Relaxed structures: HfZrMoN3

In HfZrMoN3, every Mo atom was replaced by Ti, V or Nb. Each began in the structure of HfZrMoN3, and the atoms and the lattice relaxed within its symmetry.

HfZrMoN3 (P63mc), relaxed in LDA (VASP):
{"group": "P6_3mc", "cell": {"a": 3.014, "c": 16.378}, "sites": [["Hf", "2b", "1/3", "2/3", 0.7507], ["Mo", "2b", "1/3", "2/3", 0.0831], ["N", "2a", 0, 0, 0.0062], ["N", "2a", 0, 0, 0.1633], ["N", "2a", 0, 0, 0.3314], ["Zr", "2b", "1/3", "2/3", 0.4154]]}

HfZrMoN3 (P63mc), relaxed in OFR2 (VASP):
{"group": "P6_3mc", "cell": {"a": 3.039, "c": 16.576}, "sites": [["Hf", "2b", "1/3", "2/3", 0.7508], ["Mo", "2b", "1/3", "2/3", 0.083], ["N", "2a", 0, 0, 0.0062], ["N", "2a", 0, 0, 0.1636], ["N", "2a", 0, 0, 0.3312], ["Zr", "2b", "1/3", "2/3", 0.4152]]}

HfZrTiN3 (P63mc), relaxed in PBEsol (our DFT code):
{"group": "P6_3mc", "cell": {"a": 3.075, "c": 15.923}, "sites": [["Hf", "2b", "1/3", "2/3", 0.747], ["N", "2a", 0, 0, 0.0057], ["N", "2a", 0, 0, 0.1624], ["N", "2a", 0, 0, 0.3319], ["Ti", "2b", "1/3", "2/3", 0.0836], ["Zr", "2b", "1/3", "2/3", 0.4194]]}

HfZrVN3 (P63mc), relaxed in PBEsol (our DFT code):
{"group": "P6_3mc", "cell": {"a": 3.022, "c": 15.983}, "sites": [["Hf", "2b", "1/3", "2/3", 0.7484], ["N", "2a", 0, 0, 0.0088], ["N", "2a", 0, 0, 0.1596], ["N", "2a", 0, 0, 0.3317], ["V", "2b", "1/3", "2/3", 0.0835], ["Zr", "2b", "1/3", "2/3", 0.418]]}

HfZrNbN3 (P63mc), relaxed in PBEsol (our DFT code):
{"group": "P6_3mc", "cell": {"a": 3.078, "c": 16.353}, "sites": [["Hf", "2b", "1/3", "2/3", 0.7514], ["N", "2a", 0, 0, 0.0037], ["N", "2a", 0, 0, 0.1646], ["N", "2a", 0, 0, 0.3316], ["Nb", "2b", "1/3", "2/3", 0.0836], ["Zr", "2b", "1/3", "2/3", 0.415]]}

HfZrNbN3 (P63mc), relaxed in LDA (VASP):
{"group": "P6_3mc", "cell": {"a": 3.059, "c": 16.256}, "sites": [["Hf", "2b", "1/3", "2/3", 0.7513], ["N", "2a", 0, 0, 0.0039], ["N", "2a", 0, 0, 0.1649], ["N", "2a", 0, 0, 0.3312], ["Nb", "2b", "1/3", "2/3", 0.0838], ["Zr", "2b", "1/3", "2/3", 0.4149]]}

HfZrNbN3 (P63mc), relaxed in OFR2 (VASP):
{"group": "P6_3mc", "cell": {"a": 3.084, "c": 16.423}, "sites": [["Hf", "2b", "1/3", "2/3", 0.7515], ["N", "2a", 0, 0, 0.0037], ["N", "2a", 0, 0, 0.1653], ["N", "2a", 0, 0, 0.3309], ["Nb", "2b", "1/3", "2/3", 0.0838], ["Zr", "2b", "1/3", "2/3", 0.4148]]}
